Ca4SbAsBr2 (I-4m2)

Ca4SbAsBr2 was derived from Sr2SbBr (I41/amd) by replacing 50% of the Sb by As in an ordered pattern, then replacing Sr by Ca.

Method
r2SCAN: meta-GGA DFT (VASP), gave the structure
HSE06: hybrid DFT (VASP), at the r2SCAN geometry
PBEsol: plane-wave DFT (GPAW), relaxed for itself

Computing times, on virtual CPUs of a shared AMD EPYC server
Method | k-points | One run
r2SCAN (VASP) | 5×5×5 | not given
PBEsol (GPAW) | 5×5×5 | 8.9 min on 2 CPUs
LAK (VASP) | 5×5×5 | not given
r2SCAN0 (VASP) | 3×3×3 | not given
HSE06 (VASP) | 3×3×3 | not given
One run is the wall time to compute the 8-atom cell from scratch, at fixed geometry with those k-points, plus any analysis of its bands, orbitals and charges, which differs between methods.

Spin-orbit coupling is left out of the properties listed below, though the crystal holds Sb. The formation energy's elemental references include the Br2 molecule.

Structure
{"space_group": "I-4m2 (No. 119)", "abc_angstrom": [6.078, 6.078, 13.003], "angles": [90, 90, 90], "sites": [["Br", "2a", 0, 0, 0], ["Br", "2c", 0, 0.5, 0.25], ["Ca", "4e", 0, 0, 0.2625], ["Ca", "4f", 0.5, 0, 0.0294], ["As", "2d", 0.5, 0, 0.25], ["Sb", "2b", 0, 0, 0.5]]}

Stability
At 0 K, PBEsol finds no imaginary vibration at the zone centre.

Properties
Property | r2SCAN | HSE06 | PBEsol
Band gap (eV) | 1.65 | 2.07 | 1.12
Formation energy (eV/atom) | −1.757 | n/a | −1.542
Volume per atom (Å³) | 30.02 | n/a | 28.68
Bulk modulus (GPa) | 31 | n/a | 32
Harmonic-mean electron mass (m_e) | 0.419 | n/a | n/a
Harmonic-mean hole mass (m_e) | 0.64 | n/a | n/a

In r2SCAN the gap is indirect; the valence edge is mainly Sb p and As p; the conduction edge is mainly Ca d. r2SCAN0 typically makes a semiconductor's gap 0.7 eV too wide. The hybrid r2SCAN0 in the program VASP disagrees on the band gap, giving 2.95 eV. Local-orbital LDA in the program SIESTA disagrees on the harmonic-mean hole mass, giving 0.40 m_e.